Relaxed structures: TiTaMn4

In TiTaMn4, one Mn atom in 16 was replaced by Mg, V or Cr. All runs used one cell of 24 atoms, in which the atoms and the lattice relaxed.

Mg substituting for Mn in TiTaMn4 (F-43m), 1 in 16, spin-polarized, relaxed in r2SCAN (doubtful):
{"group": "R3m", "cell": {"a": 10.002, "c": 11.73}, "sites": [["Mg", "3a", 0, 0, 0.6259], ["Mn", "9b", 0.0837, 0.1675, 0.8014], ["Mn", "9b", 0.1669, 0.3337, 0.9586], ["Mn", "9b", 0.1672, 0.0836, 0.4503], ["Mn", "18c", 0.0003, 0.2503, 0.1249], ["Ta", "3a", 0, 0, 0.2484], ["Ta", "9b", 0.1689, 0.3379, 0.5837], ["Ti", "3a", 0, 0, 0.0015], ["Ti", "9b", 0.0041, 0.502, 0.9976]]}

Mg substituting for Mn in TiTaMn4 (F-43m), 1 in 16, spin-polarized, relaxed in PBEsol:
{"group": "R3m", "cell": {"a": 9.462, "c": 11.784}, "sites": [["Mg", "3a", 0, 0, 0.6261], ["Mn", "9b", 0.0848, 0.1697, 0.7991], ["Mn", "9b", 0.1672, 0.3343, 0.9591], ["Mn", "9b", 0.1693, 0.0847, 0.452], ["Mn", "18c", 0.0002, 0.2505, 0.1245], ["Ta", "3a", 0, 0, 0.246], ["Ta", "9b", 0.169, 0.3379, 0.5816], ["Ti", "3a", 0, 0, 0.0047], ["Ti", "9b", 0.0036, 0.5018, 0.0002]]}

V substituting for Mn in TiTaMn4 (F-43m), 1 in 16, spin-polarized, relaxed in r2SCAN (doubtful):
{"group": "R3m", "cell": {"a": 9.943, "c": 11.582}, "sites": [["Mn", "9b", 0.0001, 0.5, 0.6252], ["Mn", "9b", 0.0834, 0.1668, 0.7925], ["Mn", "9b", 0.1668, 0.0834, 0.4578], ["Mn", "18c", 0.0002, 0.25, 0.1252], ["Ta", "3a", 0, 0, 0.2501], ["Ta", "9b", 0.167, 0.334, 0.5837], ["Ti", "3a", 0, 0, 0.9995], ["Ti", "9b", 0.0003, 0.5001, 0.9988], ["V", "3a", 0, 0, 0.6254]]}

V substituting for Mn in TiTaMn4 (F-43m), 1 in 16, spin-polarized, relaxed in PBEsol:
{"group": "R3m", "cell": {"a": 9.517, "c": 11.554}, "sites": [["Mn", "9b", 0.084, 0.1681, 0.793], ["Mn", "9b", 0.1669, 0.3337, 0.9586], ["Mn", "9b", 0.1689, 0.0844, 0.4574], ["Mn", "18c", 0.0002, 0.2495, 0.1248], ["Ta", "3a", 0, 0, 0.2498], ["Ta", "9b", 0.1681, 0.3361, 0.5831], ["Ti", "3a", 0, 0, 0.0009], ["Ti", "9b", 0.0021, 0.5011, 0.9998], ["V", "3a", 0, 0, 0.625]]}

Cr substituting for Mn in TiTaMn4 (F-43m), 1 in 16, spin-polarized, relaxed in r2SCAN (doubtful):
{"group": "R3m", "cell": {"a": 9.943, "c": 11.57}, "sites": [["Cr", "3a", 0, 0, 0.6255], ["Mn", "9b", 0.0002, 0.5001, 0.6252], ["Mn", "9b", 0.0832, 0.1665, 0.7909], ["Mn", "9b", 0.1663, 0.0832, 0.4592], ["Mn", "18c", 0.0003, 0.2501, 0.1252], ["Ta", "3a", 0, 0, 0.2506], ["Ta", "9b", 0.1669, 0.3337, 0.584], ["Ti", "3a", 0, 0, 0.9986], ["Ti", "9b", 0.0002, 0.5001, 0.9986]]}

Cr substituting for Mn in TiTaMn4 (F-43m), 1 in 16, spin-polarized, relaxed in PBEsol:
{"group": "R3m", "cell": {"a": 9.496, "c": 11.541}, "sites": [["Cr", "3a", 0, 0, 0.6249], ["Mn", "9b", 0.0835, 0.167, 0.7915], ["Mn", "9b", 0.1668, 0.3335, 0.9585], ["Mn", "9b", 0.1679, 0.0839, 0.4585], ["Mn", "18c", 0.0003, 0.2497, 0.1249], ["Ta", "3a", 0, 0, 0.2504], ["Ta", "9b", 0.1674, 0.3348, 0.5834], ["Ti", "3a", 0, 0, 0], ["Ti", "9b", 0.001, 0.5005, 0.9998]]}
